Relaxed structures: Al2Te3

Superlattices of Al2Te3 and Ga2Te3 were built with (001) interfaces. Each has n planes of Al and then n of Ga, and n was varied. Each stands free: its atoms and lattice relaxed, so the two kinds of layer share one in-plane lattice. The two pure crystals are given unstrained, in the same structure.

Al2Te3 (I41md), relaxed in SOGGA (VASP):
{"group": "I4_1md", "cell": {"a": 7.63, "c": 11.639}, "sites": [["Al", "8b", 0, 0.2293, 0.7489], ["Te", "4a", 0, 0, 0.3655], ["Te", "8b", 0, 0.2395, 0.9747]]}

Al2Te3 (I41md), relaxed in WC (ABINIT):
{"group": "I4_1md", "cell": {"a": 7.667, "c": 11.773}, "sites": [["Al", "8b", 0, 0.2296, 0.7493], ["Te", "4a", 0, 0, 0.3679], ["Te", "8b", 0, 0.2409, 0.9731]]}

AlGaTe3 (Imm2), 1 + 1 superlattice, relaxed in PBEsol (VASP):
{"group": "Imm2", "cell": {"a": 7.636, "b": 7.692, "c": 11.759}, "sites": [["Al", "4c", 0.2291, 0.5, 0.7503], ["Ga", "4d", 0, 0.2317, 0.0009], ["Te", "2a", 0, 0, 0.3823], ["Te", "2b", 0, 0.5, 0.1323], ["Te", "4c", 0.2417, 0.5, 0.5269], ["Te", "4d", 0, 0.2413, 0.7769]]}

AlGaTe3 (Imm2), 1 + 1 superlattice, relaxed in r2SCAN (VASP):
{"group": "Imm2", "cell": {"a": 7.73, "b": 7.771, "c": 11.915}, "sites": [["Al", "4c", 0.2289, 0.5, 0.7499], ["Ga", "4d", 0, 0.2317, 0.0009], ["Te", "2a", 0, 0, 0.3769], ["Te", "2b", 0, 0.5, 0.1292], ["Te", "4c", 0.2459, 0.5, 0.5292], ["Te", "4d", 0, 0.2458, 0.7793]]}

AlGaTe3 (Imm2), 1 + 1 superlattice, relaxed in SOGGA (VASP):
{"group": "Imm2", "cell": {"a": 7.592, "b": 7.651, "c": 11.634}, "sites": [["Al", "4c", 0.2292, 0.5, 0.7506], ["Ga", "4d", 0, 0.2317, 0.001], ["Te", "2a", 0, 0, 0.3851], ["Te", "2b", 0, 0.5, 0.1343], ["Te", "4c", 0.2406, 0.5, 0.5255], ["Te", "4d", 0, 0.2397, 0.7755]]}

AlGaTe3 (Imm2), 1 + 1 superlattice, relaxed in WC (ABINIT):
{"group": "Imm2", "cell": {"a": 7.636, "b": 7.691, "c": 11.772}, "sites": [["Al", "4c", 0.2293, 0, 0.7501], ["Ga", "4d", 0, 0.2682, 0.0008], ["Te", "2a", 0, 0, 0.1327], ["Te", "2b", 0, 0.5, 0.3823], ["Te", "4c", 0.2415, 0, 0.5269], ["Te", "4d", 0, 0.2587, 0.777]]}

AlGaTe3 (Pmm2), 2 + 2 superlattice, relaxed in HSE06 (VASP):
{"group": "Pmm2", "cell": {"a": 7.746, "b": 7.746, "c": 11.963}, "sites": [["Al", "2e", 0.2293, 0, 0.0004], ["Al", "2h", 0.5, 0.2294, 0.2504], ["Ga", "2f", 0.2681, 0.5, 0.4993], ["Ga", "2g", 0, 0.2683, 0.7492], ["Te", "1a", 0, 0, 0.6214], ["Te", "1b", 0, 0.5, 0.3714], ["Te", "1c", 0.5, 0, 0.8749], ["Te", "1d", 0.5, 0.5, 0.1248], ["Te", "2e", 0.2462, 0, 0.2205], ["Te", "2f", 0.253, 0.5, 0.7194], ["Te", "2g", 0, 0.2534, 0.97], ["Te", "2h", 0.5, 0.2466, 0.47]]}

AlGaTe3 (Pmm2), 2 + 2 superlattice, relaxed in PBEsol (VASP):
{"group": "Pmm2", "cell": {"a": 7.673, "b": 7.673, "c": 11.754}, "sites": [["Al", "2f", 0.2296, 0.5, 0.7501], ["Al", "2g", 0, 0.2294, 0.0001], ["Ga", "2e", 0.2685, 0, 0.2511], ["Ga", "2h", 0.5, 0.2682, 0.5009], ["Te", "1a", 0, 0, 0.3831], ["Te", "1b", 0, 0.5, 0.1314], ["Te", "1c", 0.5, 0, 0.6332], ["Te", "1d", 0.5, 0.5, 0.8816], ["Te", "2e", 0.2583, 0, 0.0271], ["Te", "2f", 0.2427, 0.5, 0.5267], ["Te", "2g", 0, 0.2412, 0.776], ["Te", "2h", 0.5, 0.2569, 0.2778]]}

AlGaTe3 (Pmm2), 2 + 2 superlattice, relaxed in r2SCAN (VASP):
{"group": "Pmm2", "cell": {"a": 7.755, "b": 7.755, "c": 11.912}, "sites": [["Al", "2e", 0.2292, 0, 0.9998], ["Al", "2h", 0.5, 0.2294, 0.2504], ["Ga", "2f", 0.2682, 0.5, 0.4994], ["Ga", "2g", 0, 0.2684, 0.7488], ["Te", "1a", 0, 0, 0.6202], ["Te", "1b", 0, 0.5, 0.3707], ["Te", "1c", 0.5, 0, 0.8731], ["Te", "1d", 0.5, 0.5, 0.1237], ["Te", "2e", 0.2458, 0, 0.2212], ["Te", "2f", 0.2532, 0.5, 0.7202], ["Te", "2g", 0, 0.2539, 0.9705], ["Te", "2h", 0.5, 0.2464, 0.4711]]}

Ga2Te3 (I41md), relaxed in WC (ABINIT):
{"group": "I4_1md", "cell": {"a": 7.655, "c": 11.766}, "sites": [["Ga", "8b", 0, 0.2316, 0.7498], ["Te", "4a", 0, 0, 0.3671], ["Te", "8b", 0, 0.2417, 0.973]]}
